Relaxed structures: Cd3Zn3S5Se

Hydrostatic pressure was applied to Cd3Zn3S5Se. The atoms and the lattice relaxed at each pressure.

Cd3Zn3S5Se (Pmm2), at 4 GPa, relaxed in PBEsol:
{"group": "Pmm2", "cell": {"a": 3.632, "b": 5.233, "c": 11.036}, "sites": [["Cd", "1a", 0, 0, 0.6644], ["Cd", "1d", 0.5, 0.5, 0.1714], ["Cd", "1d", 0.5, 0.5, 0.8296], ["S", "1b", 0, 0.5, 0.348], ["S", "1b", 0, 0.5, 0.6519], ["S", "1b", 0, 0.5, 0.9988], ["S", "1c", 0.5, 0, 0.4894], ["S", "1c", 0.5, 0, 0.8438], ["Se", "1c", 0.5, 0, 0.1689], ["Zn", "1a", 0, 0, 0.3435], ["Zn", "1a", 0, 0, 0.996], ["Zn", "1d", 0.5, 0.5, 0.4944]]}

Cd3Zn3S5Se (Pmm2), at 8 GPa, relaxed in PBEsol:
{"group": "Pmm2", "cell": {"a": 3.59, "b": 5.167, "c": 10.913}, "sites": [["Cd", "1a", 0, 0, 0.6648], ["Cd", "1d", 0.5, 0.5, 0.1716], ["Cd", "1d", 0.5, 0.5, 0.829], ["S", "1b", 0, 0.5, 0.3476], ["S", "1b", 0, 0.5, 0.6514], ["S", "1b", 0, 0.5, 0.9987], ["S", "1c", 0.5, 0, 0.4895], ["S", "1c", 0.5, 0, 0.8442], ["Se", "1c", 0.5, 0, 0.1689], ["Zn", "1a", 0, 0, 0.3429], ["Zn", "1a", 0, 0, 0.9966], ["Zn", "1d", 0.5, 0.5, 0.4948]]}

Cd3Zn3S5Se (Pmm2), at 12 GPa, relaxed in PBEsol:
{"group": "Pmm2", "cell": {"a": 3.554, "b": 5.11, "c": 10.806}, "sites": [["Cd", "1a", 0, 0, 0.6652], ["Cd", "1d", 0.5, 0.5, 0.1716], ["Cd", "1d", 0.5, 0.5, 0.8284], ["S", "1b", 0, 0.5, 0.3474], ["S", "1b", 0, 0.5, 0.651], ["S", "1b", 0, 0.5, 0.9987], ["S", "1c", 0.5, 0, 0.4896], ["S", "1c", 0.5, 0, 0.8445], ["Se", "1c", 0.5, 0, 0.169], ["Zn", "1a", 0, 0, 0.3424], ["Zn", "1a", 0, 0, 0.9971], ["Zn", "1d", 0.5, 0.5, 0.495]]}
